Relaxed structures: GaAlPSb

One point defect at a time was put into GaAlPSb: P vacancy; Ga-on-P antisite; Ga-on-Al antisite. The perfect cell has 28 atoms. Its lattice was held, and the atoms relaxed.

A neutral Ga-on-P antisite in GaAlPSb (R3m), 28-atom cell, relaxed in PBE (VASP):
{"group": "R3", "cell": {"a": 10.997, "c": 20.417}, "sites": [["Al", "3a", 0, 0, 0.003], ["Al", "9b", 0.0448, 0.8093, 0.6779], ["Al", "9b", 0.1456, 0.4332, 0.0091], ["Ga", "3a", 0, 0, 0.1297], ["Ga", "3a", 0, 0, 0.4921], ["Ga", "9b", 0.05, 0.8063, 0.1548], ["Ga", "9b", 0.1406, 0.4295, 0.4927], ["P", "9b", 0.0417, 0.8084, 0.7938], ["P", "9b", 0.1446, 0.4337, 0.1253], ["Sb", "3a", 0, 0, 0.6235], ["Sb", "9b", 0.0472, 0.8072, 0.2886], ["Sb", "9b", 0.1391, 0.4238, 0.625]]}

A neutral Ga-on-Al antisite in GaAlPSb (R3m), 28-atom cell, relaxed in PBE (VASP):
{"group": "R3", "cell": {"a": 10.997, "c": 20.417}, "sites": [["Al", "9b", 0.0472, 0.8092, 0.675], ["Al", "9b", 0.1434, 0.4288, 0.0084], ["Ga", "3a", 0, 0, 0.0069], ["Ga", "3a", 0, 0, 0.493], ["Ga", "9b", 0.0475, 0.81, 0.1594], ["Ga", "9b", 0.1429, 0.4287, 0.4932], ["P", "3a", 0, 0, 0.1238], ["P", "9b", 0.0475, 0.8095, 0.7915], ["P", "9b", 0.1429, 0.4285, 0.1248], ["Sb", "3a", 0, 0, 0.6242], ["Sb", "9b", 0.0479, 0.8098, 0.2907], ["Sb", "9b", 0.1425, 0.4281, 0.6245]]}
